Tetragonal CoAg2Al2 from first principles

The starting structure is that of Al (Fm-3m), with 2/5 of the Al replaced by Ag and 1/5 of the Al replaced by Co in one ordered arrangement.

The geometry is from r2SCAN (our DFT code, 500 eV cutoff) under symmetry constraints. Single-point runs followed with vdW-DF2 (VASP). Values from PBEsol (our DFT code) and the machine-learned potential PET-OMat-S follow a separate relaxation.

Computing times, on virtual CPUs of a shared AMD EPYC server
Method | k-points | One run
r2SCAN (our DFT code) | 13×13×13 | 80 s on 4 CPUs
r2SCAN (VASP) | 13×13×13 | not given
PBEsol (our DFT code) | 13×13×13 | 63 s on 2 CPUs
vdW-DF2 (VASP) | 13×13×13 | not given
r2SCAN+rVV10 (our DFT code) | 13×13×13 | 2 min on 1 CPU
PET-OMat-S | n/a | under 1 s on 1 CPU
PBEsol+DMFT (w2dynamics) | 12×12×12 | not given
One run is the wall time to compute the 5-atom cell from scratch, at fixed geometry with those k-points, plus any analysis of its bands, orbitals and charges, which differs between methods. DMFT's k-points and times are for primitive cells, which can have fewer atoms, and one run covers its bands and all the iterations of its loop.

r2SCAN tends to overstate a metal's moments. vdW-DF2 is the second nonlocal van der Waals functional, made for molecules. The density of states is a broadened average over interpolated bands, and can be 20% or more from the value at the Fermi level itself. Bulk CoAg2Al2 was computed with parallel spins. At its relaxed geometry under PBEsol, one antiparallel start ends within 15 meV per magnetic atom, so the true order is left open. That test may not hold for r2SCAN, which finds much larger moments.

The crystal is tetragonal, I4mm (No. 107), with a = 3.005 Å, c = 16.404 Å. Its sites are Al 2a (0, 0, 0.3955), 2a (0, 0, 0.6184); Co 2a (0, 0, 0.1876); Ag 2a (0, 0, 0.0057), 2a (0, 0, 0.7928).

Formation energy (eV/atom): r2SCAN gives −0.022, PBEsol gives −0.091, PET-OMat-S gives −0.077
Spin moment per atom (μB): r2SCAN gives 0.21, PBEsol gives 0.07, vdW-DF2 gives 0.09
Volume per atom (Å³): r2SCAN gives 14.81, PBEsol gives 14.44, PET-OMat-S gives 15.04
Bulk modulus (GPa): PBEsol gives 126, PET-OMat-S gives 107
Density of states at E_F (states/eV per atom): r2SCAN gives 0.34, PBEsol gives 0.48, vdW-DF2 gives 0.47
Shear modulus (GPa): PBEsol gives 38, PET-OMat-S gives 34

It has no band gap in r2SCAN. The force field EAM has no result, as it relaxes the parent to another structure. Dynamical mean-field theory (PBEsol+DMFT in w2dynamics; U = 7.3 eV and J = 0.88 eV on Co d) describes the paramagnet at 600 K. Such results depend on U and J. The paramagnet is a Fermi liquid. It has a mass enhancement of 1.6 and no large unscreened d moment.

At 0 K, PBEsol finds no imaginary vibration at the zone centre.